Relaxed structures: CdZnSeTe

One point defect at a time was put into CdZnSeTe: Zn vacancy (site 1 of 4); Zn vacancy (site 2 of 4); Te vacancy (site 1 of 4). The perfect cell has 32 atoms. Its lattice was held, and the atoms relaxed.

CdZnSeTe (P1), relaxed in r2SCAN:
32
Lattice="-8.0109 2.1548 -0.0125 0 8.6192 0 -1.05 -2.1548 -13.288" pbc="T T T"
Te -3.957 0 -13.245
Te -3.957 4.309 -13.245
Zn -5.4 2.154 -12.601
Zn -5.4 6.464 -12.601
Zn -1.508 0 -12.103
Zn -1.508 4.31 -12.103
Se -1.331 2.155 -10.805
Se -1.331 6.465 -10.805
Se -5.872 2.154 -10.198
Se -5.872 6.464 -10.198
Zn -7.12 4.309 -9.695
Zn -7.12 8.619 -9.695
Cd -3.41 2.155 -9.084
Cd -3.41 6.465 -9.084
Se -3.214 0 -7.551
Se -3.214 4.31 -7.551
Te -7.462 4.309 -7.078
Te -7.462 8.619 -7.078
Cd -0.965 -0.001 -6.154
Cd -0.965 4.309 -6.154
Cd -5.061 4.311 -5.663
Cd -5.061 8.62 -5.663
Te -4.802 2.156 -3.904
Te -4.802 6.465 -3.904
Te -1.234 -0.001 -3.336
Te -1.234 4.309 -3.336
Zn -2.542 2.154 -2.578
Zn -2.542 6.463 -2.578
Cd -6.808 2.155 -1.953
Cd -6.808 6.465 -1.953
Se -6.581 4.31 -0.414
Se -6.581 8.62 -0.414

CdZnSeTe (P1), relaxed in PBEsol:
32
Lattice="-7.9442 2.1374 -0.0119 0 8.5496 0 -1.0405 -2.1374 -13.1718" pbc="T T T"
Te -3.925 -0.001 -13.13
Te -3.925 4.274 -13.13
Zn -5.353 2.137 -12.494
Zn -5.353 6.412 -12.494
Zn -1.501 0 -11.999
Zn -1.501 4.275 -11.999
Se -1.325 2.138 -10.709
Se -1.325 6.413 -10.709
Se -5.82 2.137 -10.103
Se -5.82 6.412 -10.103
Zn -7.059 4.274 -9.609
Zn -7.059 8.549 -9.609
Cd -3.38 2.138 -8.999
Cd -3.38 6.413 -8.999
Se -3.184 0.001 -7.48
Se -3.184 4.276 -7.48
Te -7.399 4.274 -7.01
Te -7.399 8.549 -7.01
Cd -0.952 -0.001 -6.098
Cd -0.952 4.274 -6.098
Cd -5.018 4.276 -5.61
Cd -5.018 8.551 -5.61
Te -4.762 2.139 -3.872
Te -4.762 6.413 -3.872
Te -1.224 -0.001 -3.31
Te -1.224 4.273 -3.31
Zn -2.519 2.136 -2.556
Zn -2.519 6.411 -2.556
Cd -6.753 2.138 -1.943
Cd -6.753 6.413 -1.943
Se -6.527 4.276 -0.417
Se -6.527 8.551 -0.417

A neutral Zn vacancy (site 1 of 4) in CdZnSeTe (P1), 32-atom cell, relaxed in r2SCAN:
31
Lattice="-8.0109 2.1548 -0.0125 0 8.6192 0 -1.05 -2.1548 -13.288" pbc="T T T"
Te -3.968 0.011 -13.268
Zn -5.383 2.21 -12.635
Zn -5.377 6.421 -12.629
Zn -1.515 0.016 -12.131
Zn -1.555 4.304 -12.135
Se -1.329 2.156 -10.8
Se -1.323 6.472 -10.82
Se -5.867 2.155 -10.209
Se -5.861 6.465 -10.202
Zn -7.112 4.309 -9.702
Zn -7.117 8.617 -9.71
Cd -3.41 2.148 -9.078
Cd -3.389 6.467 -9.088
Se -3.186 -0.005 -7.525
Se -3.224 4.309 -7.538
Te -7.47 4.313 -7.059
Te -7.452 8.607 -7.062
Cd -0.955 -0.006 -6.054
Cd -0.995 4.303 -6.094
Cd -5.071 4.395 -5.627
Cd -5.045 8.507 -5.63
Te -4.834 2.147 -3.914
Te -4.544 6.442 -3.791
Te -1.378 -0.107 -3.282
Te -1.332 4.438 -3.312
Zn -2.508 2.175 -2.622
Cd -6.795 6.473 -2.061
Cd -6.892 2.144 -1.963
Se -6.59 4.328 -0.455
Se -6.582 8.602 -0.43
Te -2.887 6.472 -0.029

A neutral Zn vacancy (site 1 of 4) in CdZnSeTe (P1), 32-atom cell, relaxed in PBEsol:
31
Lattice="-7.9442 2.1374 -0.0119 0 8.5496 0 -1.0405 -2.1374 -13.1718" pbc="T T T"
Te -3.936 0.012 -13.161
Zn -5.336 2.202 -12.541
Zn -5.322 6.359 -12.532
Zn -1.508 0.018 -12.029
Zn -1.555 4.268 -12.043
Se -1.326 2.142 -10.703
Se -1.317 6.417 -10.73
Se -5.812 2.141 -10.123
Se -5.802 6.408 -10.115
Zn -7.053 4.276 -9.605
Zn -7.053 8.545 -9.628
Cd -3.382 2.129 -8.987
Cd -3.356 6.416 -8.999
Se -3.197 4.276 -7.46
Se -3.146 -0.007 -7.445
Te -7.411 4.282 -6.974
Te -7.38 8.532 -6.993
Cd -0.934 -0.015 -5.976
Cd -0.988 4.275 -6.02
Cd -5.027 4.374 -5.561
Cd -4.995 8.424 -5.568
Te -4.794 2.128 -3.88
Te -4.463 6.389 -3.725
Te -1.357 4.455 -3.265
Te -1.402 -0.155 -3.233
Zn -2.47 2.159 -2.612
Cd -6.749 6.425 -2.069
Cd -6.847 2.124 -1.961
Se -6.54 4.296 -0.469
Se -6.527 8.529 -0.437
Te -2.854 6.419 -0.105

A neutral Zn vacancy (site 2 of 4) in CdZnSeTe (P1), 32-atom cell, relaxed in r2SCAN:
31
Lattice="-8.0109 2.1548 -0.0125 0 8.6192 0 -1.05 -2.1548 -13.288" pbc="T T T"
Te -3.969 4.302 -13.26
Te -3.976 -0.007 -13.249
Zn -5.43 2.151 -12.518
Zn -5.435 6.448 -12.526
Zn -1.531 -0.067 -12.006
Zn -1.528 4.364 -12.008
Se -1.297 2.149 -10.79
Se -1.357 6.455 -10.735
Se -5.896 6.447 -10.165
Se -5.804 2.215 -10.144
Zn -6.992 4.311 -9.765
Cd -3.464 6.438 -9.162
Cd -3.377 2.198 -9.075
Se -3.197 -0.013 -7.547
Se -3.16 4.344 -7.49
Te -7.399 8.634 -7.4
Te -7.466 4.307 -7.087
Cd -0.924 -0.113 -6.211
Cd -0.867 4.431 -6.179
Cd -5.158 8.626 -5.766
Cd -5.059 4.314 -5.681
Te -4.833 2.13 -3.914
Te -4.847 6.495 -3.91
Te -1.224 -0.016 -3.367
Te -1.238 4.311 -3.353
Zn -2.56 2.137 -2.586
Zn -2.571 6.463 -2.582
Cd -6.816 2.15 -1.905
Cd -6.831 6.457 -1.894
Se -6.603 4.299 -0.372
Se -6.608 8.617 -0.38

A neutral Zn vacancy (site 2 of 4) in CdZnSeTe (P1), 32-atom cell, relaxed in PBEsol:
31
Lattice="-7.9442 2.1374 -0.0119 0 8.5496 0 -1.0405 -2.1374 -13.1718" pbc="T T T"
Te -3.941 -0.009 -13.137
Te -3.942 4.269 -13.128
Zn -5.381 2.129 -12.399
Zn -5.391 6.401 -12.409
Zn -1.531 -0.072 -11.893
Zn -1.528 4.333 -11.891
Se -1.286 2.13 -10.686
Se -1.317 6.403 -10.603
Se -5.869 6.429 -10.052
Se -5.771 2.163 -10.026
Zn -6.919 4.275 -9.672
Cd -3.444 6.386 -9.086
Cd -3.35 2.181 -8.986
Se -3.161 -0.019 -7.478
Se -3.13 4.314 -7.422
Te -7.319 8.564 -7.418
Te -7.403 4.273 -7.02
Cd -0.89 -0.135 -6.167
Cd -0.84 4.418 -6.138
Cd -5.131 8.555 -5.733
Cd -5.016 4.282 -5.621
Te -4.797 2.104 -3.89
Te -4.815 6.454 -3.878
Te -1.207 -0.024 -3.352
Te -1.228 4.282 -3.339
Zn -2.532 2.116 -2.577
Zn -2.553 6.413 -2.553
Cd -6.757 2.134 -1.894
Cd -6.781 6.406 -1.879
Se -6.551 4.264 -0.366
Se -6.561 8.549 -0.373

A neutral Te vacancy (site 1 of 4) in CdZnSeTe (P1), 32-atom cell, relaxed in r2SCAN:
31
Lattice="-8.0109 2.1548 -0.0125 0 8.6192 0 -1.05 -2.1548 -13.288" pbc="T T T"
Te -3.933 0.022 -13.172
Zn -5.495 6.506 -12.682
Zn -5.486 2.188 -12.649
Zn -1.356 0.039 -12.139
Zn -1.484 4.345 -12.13
Se -1.284 2.184 -10.798
Se -1.316 6.497 -10.79
Se -5.809 2.167 -10.195
Se -5.863 6.472 -10.213
Zn -7.107 8.65 -9.692
Zn -7.098 4.291 -9.626
Cd -3.336 2.123 -9.028
Cd -3.386 6.527 -9.043
Se -3.219 4.329 -7.536
Se -2.957 0.002 -7.418
Te -7.466 4.168 -6.96
Te -7.37 8.576 -7.025
Cd -0.933 4.25 -6.223
Cd -4.911 8.684 -5.682
Cd -0.81 -0.181 -5.65
Cd -5.025 4.418 -5.595
Te -5.058 2.208 -3.831
Te -4.613 6.579 -3.835
Te -1.111 4.212 -3.358
Cd -7.797 10.141 -2.83
Zn -2.25 6.522 -2.656
Zn -2.975 2.676 -2.397
Cd -6.655 6.391 -1.794
Se -6.677 8.743 -0.574
Se -6.582 4.117 -0.539
Te -2.887 6.525 -0.032

A neutral Te vacancy (site 1 of 4) in CdZnSeTe (P1), 32-atom cell, relaxed in PBEsol:
31
Lattice="-7.9442 2.1374 -0.0119 0 8.5496 0 -1.0405 -2.1374 -13.1718" pbc="T T T"
Te -3.901 0.02 -13.052
Zn -5.442 2.171 -12.564
Zn -5.443 6.444 -12.57
Zn -1.352 0.035 -12.044
Zn -1.494 4.301 -12.022
Se -1.281 2.159 -10.703
Se -1.319 6.442 -10.699
Se -5.759 2.151 -10.115
Se -5.815 6.419 -10.112
Zn -7.052 8.583 -9.609
Zn -7.04 4.253 -9.528
Cd -3.314 2.099 -8.941
Cd -3.358 6.482 -8.948
Se -3.195 4.293 -7.467
Se -2.91 0.004 -7.336
Te -7.316 8.516 -6.96
Te -7.417 4.11 -6.881
Cd -0.917 4.211 -6.174
Cd -4.873 8.611 -5.636
Cd -0.801 -0.201 -5.532
Cd -4.99 4.399 -5.548
Te -5.029 2.198 -3.806
Te -4.565 6.533 -3.8
Te -1.095 4.2 -3.339
Cd -7.688 10.076 -2.762
Zn -2.184 6.528 -2.669
Zn -2.948 2.667 -2.382
Cd -6.602 6.326 -1.8
Se -6.541 4.049 -0.571
Se -6.628 8.658 -0.569
Te -2.868 6.471 -0.058
